Relaxed structures: YCd

In YCd, a fraction x of the Cd atoms was replaced by Hg. Every composition used one cell of 8 atoms with 4 of these sites, and the atoms and the lattice relaxed.

YCd (Pm-3m), relaxed in PBEsol (VASP):
{"group": "Pm-3m", "cell": {"a": 3.688}, "sites": [["Cd", "1a", 0, 0, 0], ["Y", "1b", 0.5, 0.5, 0.5]]}

YCd (Pm-3m), relaxed in LDA (GPAW):
{"group": "Pm-3m", "cell": {"a": 3.636}, "sites": [["Cd", "1a", 0, 0, 0], ["Y", "1b", 0.5, 0.5, 0.5]]}

Y2CdHg (P4/mmm), relaxed in PBEsol (VASP):
{"group": "P4/mmm", "cell": {"a": 5.189, "c": 3.688}, "sites": [["Cd", "1c", 0.5, 0.5, 0], ["Hg", "1a", 0, 0, 0], ["Y", "2e", 0, 0.5, 0.5]]}

Y2CdHg (P4/mmm), relaxed in LDA (GPAW):
{"group": "P4/mmm", "cell": {"a": 5.125, "c": 3.644}, "sites": [["Cd", "1c", 0.5, 0.5, 0], ["Hg", "1a", 0, 0, 0], ["Y", "2e", 0, 0.5, 0.5]]}

YHg (Pm-3m), relaxed in LDA (GPAW):
{"group": "Pm-3m", "cell": {"a": 3.627}, "sites": [["Hg", "1a", 0, 0, 0], ["Y", "1b", 0.5, 0.5, 0.5]]}
